Computed properties of Sn4S4Se3Te (Pm)

Sn4S4Se3Te was built from W4S4Se3Te (Pm; itself made from WSe2 by substitution) by replacing W by Sn.

Structure relaxed by r2SCAN+rVV10 in the program VASP. Also run on that structure: LDA (GPAW). Relaxed separately: rev-vdW-DF2 (VASP).

Computing times, on virtual CPUs of a shared AMD EPYC server
Method | k-points | One run
r2SCAN+rVV10 (VASP) | 6×10×3 | not given
rev-vdW-DF2 (VASP) | 6×10×3 | not given
LDA (GPAW) | 6×10×3 | 4.4 min on 8 CPUs
One run is the wall time to compute the 12-atom cell from scratch, at fixed geometry with those k-points, plus any analysis of its bands, orbitals and charges, which differs between methods.

An atom moved by 1.9 Å as the cell relaxed, so its bonds may not be those that it was built with. The cell's proportions changed by 33% as it relaxed. Spin-orbit coupling is left out of the properties listed below, though the crystal holds Te. The formation energy's elemental references include the S8 molecule.

The crystal is monoclinic (Pm). Its primitive cell in POSCAR format:
Sn4S4Se3Te
1.0
6.5118 0 0.4669
0 3.791 0
1.0642 0 12.5376
S Se Te Sn
4 3 1 4
Direct
0.8751 0.5 0.3683
0.4611 0.5 0.6264
0.5504 0 0.8583
0.1148 0 0.1394
0.6135 0.5 0.1247
0.3758 0 0.3823
0.9596 0 0.6156
0.0473 0.5 0.8912
0.75 0.5 0.745
0.2407 0.5 0.2557
0.263 0 0.7408
0.7487 0 0.2522

Method | Band gap (eV) | Formation energy (eV/atom) | Volume per atom (Å³)
r2SCAN+rVV10 | 0.09 | −0.451 | 25.64
rev-vdW-DF2 | 0.00 | −0.379 | 25.41
LDA | 0.00 | n/a | n/a

The r2SCAN+rVV10 gap is so narrow that the bands may be crossed or inverted.